Relaxed structures: K

The crystal structure of K was changed from bcc to hcp, fcc or R-3m. The composition was held, and the atoms and the lattice relaxed within each structure's symmetry.

K (P63/mmc), relaxed in PBE (VASP):
{"group": "P6_3/mmc", "cell": {"a": 4.668, "c": 7.815}, "sites": [["K", "2c", "1/3", "2/3", 0.25]]}

K (Fm-3m), relaxed in LDA (GPAW):
{"group": "Fm-3m", "cell": {"a": 6.354}, "sites": [["K", "4a", 0, 0, 0]]}

K (R-3m), relaxed in PBE (VASP):
{"group": "R-3m", "cell": {"a": 4.684, "c": 34.961}, "sites": [["K", "3a", 0, 0, 0], ["K", "6c", 0, 0, 0.2222]]}
